Relaxed structures: Li3VO4

One point defect at a time was put into Li3VO4: Li vacancy (site 1 of 2); V vacancy; Cu interstitial. The perfect cell has 32 atoms. Its lattice was held, and the atoms relaxed.

A neutral Li vacancy (site 1 of 2) in Li3VO4 (Pmn21), 32-atom cell, spin-polarized, relaxed in PBEsol (VASP):
31
Lattice="0 5.4234 4.9221 0 -5.4234 4.9221 6.2945 0 4.9221" pbc="T T T"
Li 3.132 0.892 4.977
Li 1.565 3.621 5.058
O 1.422 -3.852 5.525
O 1.43 1.722 5.482
O 4.877 1.727 5.477
O 3.181 -0.895 5.718
V 3.174 4.525 7.336
Li 1.584 -3.602 7.443
Li 4.723 -3.608 7.438
Li 0.025 -0.93 7.444
V 3.151 -0.909 7.41
Li 4.704 1.79 7.427
Li 6.266 -0.891 7.453
Li 1.59 1.789 7.455
O 1.706 3.708 7.654
O 3.155 -4.705 7.915
O 4.57 -1.736 7.933
O 3.153 0.73 7.937
O 4.539 3.669 7.928
O 1.738 -1.731 7.975
O 0.004 0.926 8.141
O 6.288 0.935 8.148
V 6.279 -4.536 9.855
Li 4.803 -1.841 9.861
V 6.287 0.938 9.864
Li 3.169 0.972 9.877
Li 4.673 3.612 9.886
O 6.188 -0.656 10.441
O 4.884 1.782 10.399
O 6.237 4.665 10.368
O 3.249 -0.886 10.541

A neutral V vacancy in Li3VO4 (Pmn21), 32-atom cell, spin-polarized, relaxed in PBEsol (VASP):
31
Lattice="0 5.4234 4.9221 0 -5.4234 4.9221 6.2945 0 4.9221" pbc="T T T"
O 1.656 -1.661 2.912
O 0.03 0.993 3.186
Li 3.114 0.9 4.884
V 0.034 0.978 4.904
Li 1.498 3.712 4.932
Li 1.515 -1.704 4.955
O 1.704 -3.51 5.25
O 6.093 -0.515 5.36
O 4.953 1.548 5.357
O 1.427 1.778 5.44
O 3.101 -0.873 5.653
Li 1.564 -3.657 7.126
Li 4.514 -3.526 7.322
Li 6.243 -0.773 7.34
Li 4.731 1.702 7.342
V 3.127 4.464 7.3
V 3.126 -0.908 7.359
O 3.177 -4.744 7.816
O 1.705 -1.718 7.901
O 4.566 -1.731 7.866
O 3.178 0.7 7.925
O 4.511 3.596 7.864
Li 1.729 1.883 8.274
O 5.996 -4.655 9.711
Li 4.826 -1.86 9.797
Li 4.618 3.65 9.82
Li 3.225 0.868 9.928
O 6.27 -0.652 10.408
O 4.937 1.813 10.404
O 3.178 -1.012 10.515
Li 6.259 -1.263 12.221

A neutral Cu interstitial in Li3VO4 (Pmn21), 32-atom cell, spin-polarized, relaxed in PBEsol (VASP):
33
Lattice="0 5.4234 4.9221 0 -5.4234 4.9221 6.2945 0 4.9221" pbc="T T T"
O 1.695 -1.756 2.945
O -0.001 0.904 3.209
Li 1.549 -1.918 4.901
Cu 3.147 0.369 4.905
V 0.099 0.899 4.923
Li 1.377 3.722 5.182
O 1.557 1.748 5.408
O 4.737 1.748 5.408
O 1.34 -3.748 5.471
O 0.159 -0.72 5.527
O 6.136 -0.72 5.527
O 3.147 -1.311 5.753
Li 1.528 -3.643 7.376
Li 4.766 -3.643 7.376
Li 1.625 1.761 7.428
Li 4.67 1.761 7.428
V 3.147 4.488 7.382
V 3.147 -0.975 7.467
Li 0.062 -0.937 7.497
Li 6.233 -0.937 7.497
O 3.147 -4.646 7.891
O 4.6 3.668 7.867
O 3.147 0.684 7.958
O 1.762 -1.814 8.122
O 4.533 -1.814 8.122
O 0.001 0.904 8.131
Li 3.147 -2.804 9.282
V 6.195 -4.524 9.845
Li 4.746 3.506 9.823
Li 3.147 0.862 9.924
Li 4.917 -1.701 10.104
O 4.954 1.676 10.394
O 3.147 -1.031 10.554
